Cubic PbSrCrSnO6 from first principles

This crystal was derived from BaSrCrSnO6 (F-43m) by replacing Ba by Pb.

How was it computed?
VASP relaxed the cell in r2SCAN, with PBE PAW potentials (O, Cr, Sr_sv, Sn_d, Pb_d), a 520 eV cutoff, Gaussian smearing of 0.1 eV. That geometry also served for LDA+U (GPAW; U = 3.7 eV on Cr 3d).

Computing times, on virtual CPUs of a shared AMD EPYC server
Method | k-points | One run
r2SCAN (VASP) | 6×6×6 | not given
r2SCAN (GPAW) | 6×6×6 | 3.8 min on 8 CPUs
LDA+U (GPAW) | 6×6×6 | 4.4 min on 2 CPUs
SCAN (GPAW) | 6×6×6 | 5.9 min on 6 CPUs
HSEsol (VASP) | 4×4×4 | not given
PBEsol+DMFT (w2dynamics) | 12×12×12 | not given
One run is the wall time to compute the 10-atom cell from scratch, at fixed geometry with those k-points, plus any analysis of its bands, orbitals and charges, which differs between methods. DMFT's k-points and times are for primitive cells, which can have fewer atoms, and one run covers its bands and all the iterations of its loop.

A machine-learned potential finds that this structure, once disturbed, distorts and gains at least 35 meV per atom. r2SCAN tends to overstate a metal's moments. The density of states is a broadened average over interpolated bands, and can be 20% or more from the value at the Fermi level itself. Bulk PbSrCrSnO6 was computed with parallel spins. At its relaxed geometry under PBEsol, one antiparallel start ends about 75 meV per magnetic atom higher, and no other order was tried. A review of the runs doubts the density of states, as the average over energy may be far from the value at the Fermi level itself, and can even change the other way.

Where are the atoms?
The crystal is cubic (F-43m). Its primitive cell in extended XYZ format, in Å:
10
Lattice="-2.7995 -2.7995 3.9591 0 -5.599 0 2.7995 -2.7995 3.9591" pbc="T T T"
O -1.358 -7.041 5.939
O -1.358 -9.756 5.939
O 1.358 -9.756 5.939
O 1.358 -7.041 5.939
O 0 -8.398 4.019
O 0 -8.398 7.859
Cr 0 -8.398 5.939
Sr 0 -5.599 3.959
Sn 0 -2.799 1.98
Pb 0 0 0

What is known of its stability?
At 0 K, the machine-learned potential MACE-MPA-0 finds it unstable, with imaginary vibration at the zone centre (down to 165i cm⁻¹).

What does the calculation predict?
Formation energy (eV/atom): r2SCAN gives −2.089
Spin moment per atom (μB): r2SCAN gives 0.20, LDA+U gives 0.20
Volume per atom (Å³): r2SCAN gives 12.41
Density of states at E_F (states/eV per atom): r2SCAN gives 0.42, LDA+U gives 0.49

It has no band gap in r2SCAN, and the states at the Fermi level are mainly Cr d and O p. GAM in the program VASP disagrees on the formation energy, giving −1.552 eV/atom. The hybrid HSE06 in the program VASP has no result, as it failed a test of convergence. Dynamical mean-field theory (PBEsol+DMFT in w2dynamics; U = 5.7 eV and J = 0.7 eV on Cr d; a static U of 8 eV on O p) describes the paramagnet at 600 K. Such results depend on U and J, and a gap is typically 0.6 eV off. The paramagnet is an insulator, whose states are 70% Cr d just below the gap and 76% just above. It has a gap of about 0.3 eV and unscreened d moments of up to 2.0 μB.